Relaxed structures: LaYAl2O6

Shear strain was applied to LaYAl2O6 between [1-100] and [0001]. The strain is the decrease of the right angle between them, in hundredths of a radian. Only the atoms relaxed in the strained cells.

LaYAl2O6 (R32), +1.8% shear strain between [1-100] and [0001], relaxed in PBE (VASP):
{"group": "C2", "cell": {"a": 9.256, "b": 5.362, "c": 5.28, "beta": 124.57}, "sites": [["Al", "4c", 0.2496, 0.4997, 0.2499], ["La", "2a", 0, 0.0003, 0], ["O", "2a", 0, 0.462, 0], ["O", "2b", 0, 0.0547, 0.5], ["O", "4c", 0.2188, 0.7045, 0.9221], ["O", "4c", 0.2399, 0.7937, 0.447], ["Y", "2b", 0, 0.4871, 0.5]]}

LaYAl2O6 (R32), +3.6% shear strain between [1-100] and [0001], relaxed in PBE (VASP):
{"group": "C2", "cell": {"a": 9.29, "b": 5.362, "c": 5.235, "beta": 124.17}, "sites": [["Al", "4c", 0.2494, 0.5002, 0.2493], ["La", "2a", 0, 0, 0], ["O", "2a", 0, 0.5365, 0], ["O", "2b", 0, 0.9469, 0.5], ["O", "4c", 0.2193, 0.2964, 0.5169], ["O", "4c", 0.2415, 0.2048, 0.036], ["Y", "2b", 0, 0.5138, 0.5]]}

LaYAl2O6 (R32), +5.4% shear strain between [1-100] and [0001], relaxed in PBE (VASP):
{"group": "C2", "cell": {"a": 9.291, "b": 5.362, "c": 5.19, "beta": 123.48}, "sites": [["Al", "4c", 0.2492, 0.5001, 0.2492], ["La", "2a", 0, 0.0005, 0], ["O", "2a", 0, 0.5353, 0], ["O", "2b", 0, 0.9479, 0.5], ["O", "4c", 0.2195, 0.2971, 0.5179], ["O", "4c", 0.2427, 0.2037, 0.0385], ["Y", "2b", 0, 0.5145, 0.5]]}
